Relaxed structures: Pt3CuAl4

In Pt3CuAl4, one Cu atom in 4 was replaced by Co or Ag. All runs used one cell of 32 atoms, in which the atoms and the lattice relaxed.

Pt3CuAl4 (R3), relaxed in PBEsol:
{"group": "R3", "cell": {"a": 6.845, "c": 8.387}, "sites": [["Al", "3a", 0, 0, 0.345], ["Al", "9b", 0.1015, 0.3959, 0.5516], ["Cu", "3a", 0, 0, 0.6524], ["Pt", "9b", 0.0359, 0.7611, 0.1159]]}

Co substituting for Cu in Pt3CuAl4 (R3), 1 in 4, relaxed in PBEsol:
{"group": "R3", "cell": {"a": 13.653, "c": 8.372}, "sites": [["Al", "3a", 0, 0, 0.6499], ["Al", "9b", 0.0018, 0.5013, 0.6548], ["Al", "9b", 0.0476, 0.8561, 0.4421], ["Al", "9b", 0.0519, 0.3546, 0.4487], ["Al", "9b", 0.1305, 0.112, 0.1247], ["Al", "9b", 0.1474, 0.6976, 0.4468], ["Co", "3a", 0, 0, 0.3514], ["Cu", "9b", 0.1656, 0.8309, 0.6811], ["Pt", "9b", 0.0156, 0.637, 0.8821], ["Pt", "9b", 0.0166, 0.1351, 0.8851], ["Pt", "9b", 0.0286, 0.2162, 0.2166], ["Pt", "9b", 0.1818, 0.4692, 0.2176]]}

Ag substituting for Cu in Pt3CuAl4 (R3), 1 in 4, relaxed in PBEsol:
{"group": "R3", "cell": {"a": 13.725, "c": 8.429}, "sites": [["Ag", "3a", 0, 0, 0.3464], ["Al", "3a", 0, 0, 0.6617], ["Al", "9b", 0.0503, 0.3518, 0.4481], ["Al", "9b", 0.0537, 0.8513, 0.4506], ["Al", "9b", 0.1388, 0.119, 0.109], ["Al", "9b", 0.1474, 0.6979, 0.4488], ["Al", "9b", 0.1674, 0.8323, 0.9886], ["Cu", "9b", 0.0007, 0.4995, 0.3481], ["Pt", "9b", 0.0178, 0.6371, 0.8847], ["Pt", "9b", 0.019, 0.1396, 0.884], ["Pt", "9b", 0.0294, 0.2147, 0.2157], ["Pt", "9b", 0.1846, 0.4696, 0.2197]]}

Ag substituting for Cu in Pt3CuAl4 (R3), 1 in 4, relaxed in r2SCAN:
{"group": "R3", "cell": {"a": 13.74, "c": 8.463}, "sites": [["Ag", "3a", 0, 0, 0.3459], ["Al", "3a", 0, 0, 0.6616], ["Al", "9b", 0.0506, 0.3516, 0.4481], ["Al", "9b", 0.054, 0.851, 0.4507], ["Al", "9b", 0.1386, 0.1191, 0.1086], ["Al", "9b", 0.1477, 0.6986, 0.4489], ["Al", "9b", 0.1675, 0.8324, 0.9889], ["Cu", "9b", 0.0007, 0.4995, 0.3484], ["Pt", "9b", 0.0184, 0.6376, 0.8847], ["Pt", "9b", 0.0197, 0.1398, 0.884], ["Pt", "9b", 0.0289, 0.2148, 0.2156], ["Pt", "9b", 0.185, 0.47, 0.2197]]}
